Computed properties of ZrVTe4 (P-3m1)

ZrVTe4 was derived from ZrNbTe4 (P-3m1; itself made from ZrTaTe4 by substitution) by replacing Nb by V.

Method
VASP relaxed the cell in PBE+D3(BJ), with PBE PAW potentials (V_sv, Zr_sv, Te), a 500 eV cutoff, Gaussian smearing of 0.1 eV. A copy was also relaxed with LDA (GPAW).

Computing times, on virtual CPUs of a shared server
Method | k-points | One run
PBE+D3(BJ) (VASP) | 12×12×3 | not given
LDA (GPAW) | 12×12×3 | 2.7 min on 6 CPUs
One run is the wall time to compute the 6-atom cell from scratch, at fixed geometry with those k-points, plus any analysis of its bands, orbitals and charges, which differs between methods.

A machine-learned potential finds that this structure, once disturbed, distorts and gains at least 12 meV per atom. The plasma energy is the unscreened one, from the bands' slopes on the Fermi surface, which was sampled on a fine grid of its own, and not on the k-mesh. It is not the plasmon's energy, which is shifted by transitions between bands. Among metals that have been measured, Drude fits to optical data mostly come within 10% of such values for simple and noble metals. They are up to about 40% lower for transition metals and their compounds, and lower still for strongly correlated ones. The mean over directions is a root mean square, and can be far from the value in any one direction: here the values in the basal plane and along c differ by a factor of up to 2.0. Bulk ZrVTe4 was computed with parallel spins. At its relaxed geometry under PBE+D3(BJ), the lower of two antiparallel starts ends within 15 meV per magnetic atom, so the true order is left open.

Properties
Method | Formation energy (eV/atom) | Spin moment per atom (μB) | Volume per atom (Å³) | Drude plasma energy (mean over directions), in eV
PBE+D3(BJ) | −0.570 | 0.20 | 25.91 | 3.17
LDA | n/a | 0.13 | 24.82 | n/a

It has no band gap in PBE+D3(BJ), and the states at the Fermi level are mainly V d.

Stability
At 0 K, PBE+D3(BJ) in the program GPAW finds no imaginary vibration at the zone centre.

Structure
data_ZrVTe4
_symmetry_space_group_name_H-M 'P-3m1'
_symmetry_Int_Tables_number 164
_cell_length_a 3.753
_cell_length_b 3.753
_cell_length_c 12.747
_cell_angle_alpha 90
_cell_angle_beta 90
_cell_angle_gamma 120
loop_
_atom_site_label
_atom_site_fract_x
_atom_site_fract_y
_atom_site_fract_z
Zr1 0 0 0.5
V1 0 0 0
Te1 0.6667 0.3333 0.1275
Te2 0.3333 0.6667 0.3522